Tetragonal LaNiAl from first principles

The starting structure is a calculated one from the Alexandria database (agm005636762).

How was it computed?
We optimised the atoms and lattice with plane-wave PBEsol in our DFT code, keeping the symmetry. For comparison we relaxed it with optB88-vdW (VASP).

Computing times, on virtual CPUs of a shared AMD EPYC server
Method | k-points | One run
PBEsol (our DFT code) | 9×9×6 | 30 s on 1 CPU
optB88-vdW (VASP) | 9×9×6 | not given
HSE06 (our DFT code) | 7×7×5 | 41 s on 4 CPUs
HISS (our DFT code) | 7×7×5 | 45 s on 4 CPUs
PBEsol+DMFT (w2dynamics) | 8×8×6 | not given
One run is the wall time to compute the 6-atom cell from scratch, at fixed geometry with those k-points, plus any analysis of its bands, orbitals and charges, which differs between methods. DMFT's k-points and times are for primitive cells, which can have fewer atoms, and one run covers its bands and all the iterations of its loop.

PBEsol: This metal's shear constants change too much with the k-mesh or smearing to give. The properties listed below are for a state with no moment on Ni. The plasma energy is the unscreened one, from the bands' slopes on the Fermi surface, which was sampled on a fine grid of its own, and not on the k-mesh. It is not the plasmon's energy, which is shifted by transitions between bands. Among metals that have been measured, Drude fits to optical data mostly come within 10% of such values for simple and noble metals. They are up to about 40% lower for transition metals and their compounds, and lower still for strongly correlated ones. The mean over directions is a root mean square. The resistivity is only the part that phonons cause in a perfect, ordered crystal, by the Boltzmann equation with harmonic phonons and no thermal expansion. In tests, half of 74 compounds measured 1.1 to 2 times r2SCAN's value, or 1.2 to 2.1 times PBEsol's, in part from their defects. A quarter measured more, carbides often several times as much, and a few about a third less than was computed. The mean over directions is the inverse of the mean conductivity, and is near a polycrystal's value.

Where are the atoms?
Tetragonal, P4/nmm (No. 129, origin choice 1), with a = 4.206 Å, c = 6.479 Å
Al 2a (0, 0, 0)
Ni 2c (0, 1/2, 0.193)
La 2c (1/2, 0, 0.372)

What is known of its stability?
At 0 K, PBEsol finds no imaginary vibration in a supercell of 108 atoms.

What does the calculation predict?
Method | Formation energy (eV/atom) | Volume per atom (Å³) | Resistivity from phonons at 300 K (mean over directions), in μΩ cm | Drude plasma energy (mean over directions), in eV
PBEsol | −0.462 | 19.10 | 49.9 | 3.94
optB88-vdW | −0.516 | 19.94 | n/a | n/a

It has no band gap in PBEsol. It has none in HSE06 or HISS either. MS2 in the program GPAW has no result, as it didn't converge within the allowed steps. The machine-learned potential SevenNet-0 has no result, as it relaxes the parent to another structure. Dynamical mean-field theory (PBEsol+DMFT in w2dynamics; U = 8.5 eV and J = 0.93 eV on Ni d; no 4f states) describes the paramagnet at 600 K. Such results depend on U and J. The paramagnet is a Fermi liquid. It has a mass enhancement of 1.1 and no large unscreened d moment.